Trigonal Zr2W2C3 from first principles

The starting structure is that of Ta4C3 (R3m), with Ta replaced by equal parts of Zr and W in one ordered arrangement.

Method
Structure relaxed by r2SCAN in our DFT code. Relaxed separately: PBEsol (our DFT code) and the machine-learned potential PET-OMat-S.

Computing times, on virtual CPUs of a shared Intel Xeon (Granite Rapids) server
Method | k-points | One run
r2SCAN (our DFT code) | 14×14×14 | 3.9 min on 2 CPUs
r2SCAN (VASP) | 14×14×14 | not given
PBEsol (our DFT code) | 14×14×14 | 4.9 min on 1 CPU
r2SCAN+rVV10 (VASP) | 14×14×14 | not given
PET-OMat-S | n/a | under 1 s on 1 CPU
One run is the wall time to compute the 7-atom cell from scratch, at fixed geometry with those k-points, plus any analysis of its bands, orbitals and charges, which differs between methods.

The formation energy's elemental references include diamond-cubic C. The density of states is a broadened average over interpolated bands, and can be 20% or more from the value at the Fermi level itself.

Structure
The crystal is trigonal, R3m (No. 160, hexagonal axes), with a = 3.166 Å, c = 30.695 Å. Its sites are C 3a (0, 0, 0.5101), 3a (0, 0, 0.9888), 3a (0, 0, 0.0842); Zr 3a (0, 0, 0.3722), 3a (0, 0, 0.7956); W 3a (0, 0, 0.6211), 3a (0, 0, 0.2129).

Properties
Formation energy (eV/atom): r2SCAN gives −0.547, PBEsol gives −0.512, PET-OMat-S gives −0.489
Volume per atom (Å³): r2SCAN gives 12.69, PBEsol gives 12.43, PET-OMat-S gives 12.84
Bulk modulus (GPa): PET-OMat-S gives 242
Density of states at E_F (states/eV per atom): r2SCAN gives 0.42, PBEsol gives 0.44

It has no band gap in r2SCAN, and the states at the Fermi level are mainly W d and Zr d.

Stability
At 0 K, PET-OMat-S finds no imaginary vibration in a supercell of 28 atoms.